Computed properties of Lu3Se2 (R-3m)

This crystal was derived from Sc3Se2 (R-3m) by replacing Sc by Lu.

r2SCAN: meta-GGA DFT, gave the structure
HSE12: hybrid DFT, relaxed for itself
PBEsol: plane-wave DFT, relaxed for itself
PET-OMAD-S: machine-learned potential, relaxed for itself

Computing times, on virtual CPUs of a shared Intel Xeon server
Method | k-points | One run
r2SCAN | 11×11×11 | 2.3 min on 2 CPUs
PBEsol | 11×11×11 | 3.1 min on 1 CPU
r2SCAN+SOC | 11×11×11 | 7.2 min on 2 CPUs
HSE12 | 9×9×9 | 1.8 min on 12 CPUs
PET-OMAD-S | n/a | under 1 s on 1 CPU
One run is the wall time to compute the 5-atom cell from scratch, at fixed geometry with those k-points, plus any analysis of its bands, orbitals and charges, which differs between methods.

HSE12 tends to make a metal's bands too wide and its moments too large, so a GGA is often nearer to measurement. HSE12 is a refit of the screened hybrid HSE06, with more exact exchange. The density of states is a broadened average over interpolated bands, and can be 20% or more from the value at the Fermi level itself.

Formation energy (eV/atom): r2SCAN gives −1.463, PBEsol gives −1.306, PET-OMAD-S gives −1.295
Volume per atom (Å³): r2SCAN gives 24.41, HSE12 gives 24.88, PBEsol gives 23.52, PET-OMAD-S gives 23.46
Bulk modulus (GPa): PBEsol gives 74, PET-OMAD-S gives 67
Density of states at E_F (states/eV per atom): r2SCAN gives 0.67, HSE12 gives 0.40, PBEsol gives 0.74
Shear modulus (GPa): PBEsol gives 43, PET-OMAD-S gives 32
Debye temperature from elasticity (K): PBEsol gives 245, PET-OMAD-S gives 211
Highest phonon at Γ (cm⁻¹): r2SCAN gives 195, PBEsol gives 202, PET-OMAD-S gives 185

It has no band gap in r2SCAN, and the states at the Fermi level are mainly Lu d. It has none in HSE12 either.

At 0 K, r2SCAN finds no imaginary vibration at the zone centre.

data_Lu3Se2
_symmetry_space_group_name_H-M 'R-3m'
_symmetry_Int_Tables_number 166
_cell_length_a 3.806
_cell_length_b 3.806
_cell_length_c 29.18
_cell_angle_alpha 90
_cell_angle_beta 90
_cell_angle_gamma 120
loop_
_atom_site_label
_atom_site_fract_x
_atom_site_fract_y
_atom_site_fract_z
Lu1 0 0 0
Lu2 0 0 0.2112
Se1 0 0 0.3915